Computed properties of Ni3AgMg4 (Cmmm)

Ni3AgMg4 was built from Ni3AgZn4 (Cmmm; itself made from NiZn by substitution) by replacing Zn by Mg.

Method
VASP relaxed the cell in PBEsol, with PBE PAW potentials (Mg, Ni, Ag), a 450 eV cutoff, Gaussian smearing of 0.1 eV. A copy was also relaxed with the machine-learned potential PET-OMat-S.

Computing times, on virtual CPUs of a shared server
Method | k-points | One run
PBEsol (VASP) | 7×7×14 | 3.3 min on 1 CPU
PET-OMat-S | n/a | under 1 s on 1 CPU
One run is the wall time to compute the 8-atom cell from scratch, at fixed geometry with those k-points, plus any analysis of its bands, orbitals and charges, which differs between methods.

The density of states is a broadened average over interpolated bands, and can be 20% or more from the value at the Fermi level itself. The properties listed below are for a state with no moment on Ni.

Structure
data_Ni3AgMg4
_symmetry_space_group_name_H-M 'Cmmm'
_symmetry_Int_Tables_number 65
_cell_length_a 6.59
_cell_length_b 12.117
_cell_length_c 2.935
_cell_angle_alpha 90
_cell_angle_beta 90
_cell_angle_gamma 90
loop_
_atom_site_label
_atom_site_fract_x
_atom_site_fract_y
_atom_site_fract_z
Ni1 0 0 0
Ni2 0 0.2629 0
Mg1 0.2277 0.1306 0.5
Ag1 0 0.5 0

Stability
At 0 K, PET-OMat-S finds no imaginary vibration in a supercell of 16 atoms.

Properties
Formation energy (eV/atom): PBEsol gives −0.131, PET-OMat-S gives −0.160
Volume per atom (Å³): PBEsol gives 14.65, PET-OMat-S gives 15.08
Bulk modulus (GPa): PET-OMat-S gives 83
Density of states at E_F (states/eV per atom): PBEsol gives 0.47

It has no band gap in PBEsol, and the states at the Fermi level are mainly Ni d.